Relaxed structures: Ge

Films of Ge with (001) faces were cut to different thicknesses. Hydrogen caps every broken bond. The in-plane lattice was held at the bulk's, and all atoms relaxed.

The (001) surface of Ge (Cmcm), 6.6 Å film, hydrogen-capped, relaxed in PBEsol (GPAW):
8
Lattice="5.9387 0.0003 0 -1.3599 3.7815 0 0 0 20.2734" pbc="T T F"
H 0.238 2.221 6.545
Ge 0.053 2.154 8.095
Ge 4.267 3.67 8.936
Ge 2.013 2.859 9.414
Ge 2.566 0.923 10.859
Ge 0.312 0.112 11.337
Ge 4.526 1.628 12.179
H 4.341 1.561 13.728

The (001) surface of Ge (Cmcm), 13.2 Å film, hydrogen-capped, relaxed in PBEsol (GPAW):
14
Lattice="5.9387 0.0003 0 -1.3599 3.7815 0 0 0 26.8752" pbc="T T F"
H 0.237 2.22 6.542
Ge 0.03 2.146 8.089
Ge 4.237 3.659 8.92
Ge 1.985 2.849 9.426
Ge 2.536 0.912 10.875
Ge 0.276 0.099 11.323
Ge 4.496 1.617 12.212
Ge 4.496 1.617 14.664
Ge 0.276 0.099 15.553
Ge 2.536 0.912 16.001
Ge 1.985 2.849 17.449
Ge 4.237 3.659 17.956
Ge 0.03 2.146 18.786
H 0.237 2.22 20.333

The (001) surface of Ge (Cmcm), 19.8 Å film, hydrogen-capped, relaxed in PBEsol (GPAW):
20
Lattice="5.9387 0.0003 0 -1.3599 3.7815 0 0 0 33.4771" pbc="T T F"
H 0.243 2.223 6.537
Ge 0.036 2.148 8.084
Ge 4.242 3.661 8.914
Ge 1.991 2.851 9.421
Ge 2.541 0.914 10.87
Ge 0.282 0.101 11.317
Ge 4.502 1.619 12.207
Ge 4.519 1.625 14.659
Ge 0.306 0.11 15.536
Ge 2.563 0.922 16.013
Ge 2.016 2.86 17.464
Ge 4.273 3.672 17.941
Ge 0.06 2.157 18.818
Ge 0.076 2.163 21.27
Ge 4.297 3.681 22.16
Ge 2.038 2.868 22.607
Ge 2.588 0.931 24.056
Ge 0.336 0.121 24.563
Ge 4.543 1.634 25.393
H 4.336 1.559 26.941
